Trigonal TaNbP2 from first principles

This crystal was derived from TaNbN2 (P-3m1; itself made from NbN by substitution) by replacing N by P.

We optimised the atoms and lattice with plane-wave PBEsol in VASP, keeping the symmetry. For comparison we relaxed it with the machine-learned potential SevenNet-0.

Computing times, on virtual CPUs of a shared server
Method | k-points | One run
PBEsol (VASP) | 13×13×3 | 3.7 min on 2 CPUs
r2SCAN+rVV10 (VASP) | 13×13×3 | 19 min on 2 CPUs
SevenNet-0 | n/a | under 1 s on 1 CPU
One run is the wall time to compute the 8-atom cell from scratch, at fixed geometry with those k-points, plus any analysis of its bands, orbitals and charges, which differs between methods.

A machine-learned potential finds that this structure, once disturbed, distorts and gains at least 121 meV per atom. The density of states is a broadened average over interpolated bands, and can be 20% or more from the value at the Fermi level itself. The formation energy's elemental references include orthorhombic P.

Property | PBEsol | SevenNet-0
Formation energy (eV/atom) | −0.774 | −0.905
Volume per atom (Å³) | 15.65 | 16.12
Bulk modulus (GPa) | n/a | 167
Density of states at E_F (states/eV per atom) | 0.50 | n/a

It has no band gap in PBEsol, and the states at the Fermi level are mainly Nb d and Ta d.

At 0 K, SevenNet-0 finds it unstable, with imaginary vibration in a supercell of 32 atoms (down to 43i cm⁻¹).

data_TaNbP2
_symmetry_space_group_name_H-M 'P-3m1'
_symmetry_Int_Tables_number 164
_cell_length_a 3.345
_cell_length_b 3.345
_cell_length_c 12.915
_cell_angle_alpha 90
_cell_angle_beta 90
_cell_angle_gamma 120
loop_
_atom_site_label
_atom_site_fract_x
_atom_site_fract_y
_atom_site_fract_z
P1 0 0 0
P2 0 0 0.5
P3 0.6667 0.3333 0.2504
Nb1 0.3333 0.6667 0.1234
Ta1 0.3333 0.6667 0.3752